Crystal record: MnFeZrPb2 (I-4m2)

MnFeZrPb2 was derived from MnFeZrSi2 (I-4m2) by replacing Si by Pb.

PBEsol: plane-wave DFT (VASP), gave the structure
SCAN: meta-GGA DFT (VASP), relaxed for itself

Computing times, on virtual CPUs of a shared Intel Xeon server
Method | k-points | One run
PBEsol (VASP) | 11×11×11 | not given
SCAN (VASP) | 11×11×11 | not given
PBEsol+DMFT (w2dynamics) | 10×10×10 | 7.5 min on 8 CPUs
One run is the wall time to compute the 5-atom cell from scratch, at fixed geometry with those k-points, plus any analysis of its bands, orbitals and charges, which differs between methods. DMFT's k-points and times are for primitive cells, which can have fewer atoms, and one run covers its bands and all the iterations of its loop.

The cell's proportions changed by 29% as it relaxed. A machine-learned potential finds that this structure, once disturbed, distorts and gains at least 123 meV per atom. The formation energy's elemental references include antiferromagnetic fcc Mn. The anisotropy is the energy with the spins across an axis, as a mean over such directions, less that with them along it. Here that axis is the crystal's main axis of symmetry. It is the spin-orbit part alone, with no dipolar or shape energy, for a perfectly ordered crystal at 0 K, from the magnetic force theorem on a finer k-mesh than the one listed (in the first method, 17×17×17). In tests on 17 metals, PBEsol gave the measured sign for 16, but came within a factor of two for only 10. Bulk MnFeZrPb2 was computed with parallel spins. At its relaxed geometry under PBEsol, the lower of two antiparallel starts ends within 15 meV per magnetic atom, so the true order is left open.

The crystal is tetragonal (I-4m2). Its primitive cell in POSCAR format:
MnFeZrPb2
1.0
0 -3.8456 0
-3.8456 0 0
1.9228 -1.9228 -6.7031
Pb Mn Fe Zr
2 1 1 1
Direct
0.3896 0.6104 0.2209
0.6104 0.3896 0.7791
0.25 0.25 0.5
0.75 0.75 0.5
0 0 0

In PBEsol it is unstable against its elements.

Property | PBEsol | SCAN
Formation energy (eV/atom) | 0.392 | 0.211
Spin moment per atom (μB) | 1.16 | 1.28
Volume per atom (Å³) | 19.83 | 20.65
Magnetocrystalline anisotropy (positive for an easy axis), in meV/atom | −0.426 | n/a

It has no band gap in PBEsol, and the states at the Fermi level are mainly Fe d, Mn d and Zr d. In GPAW, PBEsol gives a magnetocrystalline anisotropy (positive for an easy axis) of −0.363 meV/atom. r2SCAN-L in the program VASP has no result, as it failed a test of convergence. The machine-learned potential SevenNet-l3i5 has no result, as its cell changes shape by over a third as it relaxes. Dynamical mean-field theory (PBEsol+DMFT in w2dynamics; U = 6.6 eV and J = 0.82 eV on Fe d; U = 6 eV and J = 0.76 eV on Mn d) describes the paramagnet at 600 K. Such results depend on U and J. The paramagnet is a bad metal, in which d electrons of Mn scatter too strongly to form quasiparticles, so it has no mass enhancement. It has unscreened d moments of up to 3.5 μB.